Relaxed structures: ScNbC2

Films of ScNbC2 with (10-10) faces were cut to different thicknesses. Each has the bulk's composition, and bare surfaces. Indices refer to the conventional cell of the ordered crystal (R-3m). On the cubic axes of the simpler crystal in which Sc and Nb aren't told apart, (10-10) is of the type {211}. The in-plane lattice was held at the bulk's, and all atoms relaxed.

The (10-10) surface of ScNbC2 (R-3m), 3.7 Å film, relaxed in PBEsol (GPAW):
16
Lattice="3.1711 0 0 0 15.7597 0 0 0 15.75" pbc="T T F"
Sc 1.586 4.912 6.644
C 1.586 2.32 6.846
C 0 13.688 6.771
Nb 1.586 12.299 6.939
Sc 1.586 0.024 6.967
C 0 6.385 6.985
C 1.586 10.241 7.273
Nb 1.586 8.008 7.627
Nb 0 2.499 8.123
C 0 0.265 8.477
C 1.586 4.122 8.765
Sc 0 10.482 8.783
Nb 0 13.967 8.811
C 0 8.186 8.904
C 1.586 12.578 8.979
Sc 0 5.595 9.106

The (10-10) surface of ScNbC2 (R-3m), 5.5 Å film, relaxed in PBEsol (GPAW):
24
Lattice="3.1711 0 0 0 15.7597 0 0 0 17.5833" pbc="T T F"
C 1.586 1.769 6.552
Nb 1.586 13.1 6.638
Sc 1.586 5.303 6.82
C 1.586 9.074 6.815
C 0 14.272 7.102
Sc 0 10.372 7.4
Nb 0 2.645 7.469
C 0 6.475 7.631
Sc 1.586 0.056 7.999
C 1.586 11.881 8.18
Nb 1.586 7.865 8.332
C 1.586 3.938 8.553
C 0 1.315 9.03
Nb 0 13.148 9.251
C 0 9.132 9.403
Sc 0 5.198 9.584
C 1.586 14.538 9.953
Nb 1.586 2.608 10.115
Sc 1.586 10.641 10.184
C 1.586 6.741 10.482
C 0 11.939 10.768
Sc 0 15.71 10.763
Nb 0 7.913 10.946
C 0 3.485 11.031
